Gd2CoAl4Sn2 (I4/mmm)

This crystal was modelled from Gd2CoAl4Ge2 (I4/mmm) by replacing Ge by Sn.

How was it computed?
We optimised the atoms and lattice with plane-wave PBEsol in VASP, keeping the symmetry. We then ran r2SCAN (VASP) on the result. For comparison we relaxed it with the machine-learned potential MACE-MPA-0.

Computing times, on virtual CPUs of a shared Intel Xeon server
Method | k-points | One run
PBEsol (VASP) | 8×8×8 | 5.6 min on 16 CPUs
r2SCAN (VASP) | 8×8×8 | 30 min on 8 CPUs
MACE-MPA-0 | n/a | under 1 s on 1 CPU
One run is the wall time to compute the 9-atom cell from scratch, at fixed geometry with those k-points, plus any analysis of its bands, orbitals and charges, which differs between methods.

PBEsol: Without U the 4f levels lie too near the Fermi level. r2SCAN: Without U the 4f levels lie too near the Fermi level. The density of states is a broadened average over interpolated bands, and can be 20% or more from the value at the Fermi level itself. The spins were started parallel, and another order may lie lower.

Where are the atoms?
{"space_group": "I4/mmm (No. 139)", "abc_angstrom": [4.26, 4.26, 19.972], "angles": [90, 90, 90], "sites": [["Al", "8g", 0, 0.5, 0.0633], ["Co", "2a", 0, 0, 0], ["Sn", "4e", 0, 0, 0.3346], ["Gd", "4e", 0, 0, 0.1778]]}

What is known of its stability?
At 0 K, MACE-MPA-0 finds no imaginary vibration in a supercell of 36 atoms.

What does the calculation predict?
Formation energy (eV/atom): PBEsol gives −0.591, MACE-MPA-0 gives −0.558
Spin moment per atom (μB): PBEsol gives 1.56, r2SCAN gives 1.58
Volume per atom (Å³): PBEsol gives 20.14, MACE-MPA-0 gives 20.70
Bulk modulus (GPa): MACE-MPA-0 gives 82
Density of states at E_F (states/eV per atom): PBEsol gives 0.35, r2SCAN gives 0.24

It has no band gap in PBEsol.